Computed properties of W2Mo4C5Si (P3m1)

The starting structure is that of MoC (P-6m2), with 1/3 of the Mo replaced by W and 1/6 of the C replaced by Si in one ordered arrangement.

We optimised the atoms and lattice with plane-wave r2SCAN in our DFT code, keeping the symmetry. For comparison we relaxed it with PBEsol (our DFT code).

Computing times, on virtual CPUs of a shared AMD EPYC server
Method | k-points | One run
r2SCAN (our DFT code) | 12×12×2 | 78 s on 1 CPU
PBEsol (our DFT code) | 12×12×2 | 39 s on 1 CPU
OFR2 (VASP) | 12×12×2 | not given
r2SCAN+SOC (our DFT code) | 12×12×2 | 2.3 min on 1 CPU
HSE06 (our DFT code) | 11×11×2 | 69 s on 6 CPUs
RPA@r2SCAN (VASP) | n/a | not given
One run is the wall time to compute the 12-atom cell from scratch, at fixed geometry with those k-points, plus any analysis of its bands, orbitals and charges, which differs between methods. The RPA's time for a cell covers about twenty starts of its program, on the primitive cell and several k-meshes, which count as one run.

The formation energy's elemental references include diamond-cubic C. The resistivity is only the part that phonons cause in a perfect, ordered crystal, by the Boltzmann equation with harmonic phonons and no thermal expansion. In tests, half of 74 compounds measured 1.1 to 2 times r2SCAN's value, or 1.2 to 2.1 times PBEsol's, in part from their defects. A quarter measured more, carbides often several times as much, and a few about a third less than was computed. Spin-orbit coupling is left out, and can matter with W: in tests with Ta, W, Re, Ir and Pt, leaving it out put the resistivity 4 to 36% low. The mean over directions is the inverse of the mean conductivity, and is near a polycrystal's value.

data_W2Mo4C5Si
_symmetry_space_group_name_H-M 'P3m1'
_symmetry_Int_Tables_number 156
_cell_length_a 2.929
_cell_length_b 2.929
_cell_length_c 17.873
_cell_angle_alpha 90
_cell_angle_beta 90
_cell_angle_gamma 120
loop_
_atom_site_label
_atom_site_fract_x
_atom_site_fract_y
_atom_site_fract_z
C1 0.3333 0.6667 0.0748
C2 0.3333 0.6667 0.2332
C3 0.3333 0.6667 0.6003
C4 0.3333 0.6667 0.7584
C5 0.3333 0.6667 0.9167
Si1 0.3333 0.6667 0.4179
Mo1 0 0 0.9953
Mo2 0 0 0.1529
Mo3 0 0 0.5222
Mo4 0 0 0.838
W1 0 0 0.3104
W2 0 0 0.6798

Formation energy (eV/atom): r2SCAN gives −0.145, PBEsol gives −0.179
Volume per atom (Å³): r2SCAN gives 11.07, PBEsol gives 10.90
Resistivity from phonons at 300 K (mean over directions), in μΩ cm: r2SCAN gives 28.6, PBEsol gives 24.1
Bulk modulus (GPa): PBEsol gives 343

It has no band gap in r2SCAN, and the states at the Fermi level are mainly Mo d and W d. It has none in HSE06 either.

At 0 K, r2SCAN finds no imaginary vibration in a supercell of 600 atoms. The RPA's numerical error is about 5 meV per atom in a crystal with a clear gap and 15 in one without, or at times three times that, so it doesn't resolve smaller differences. In RPA@r2SCAN (VASP), at the r2SCAN geometry, this crystal's formation energy from the elements is −0.115 eV/atom.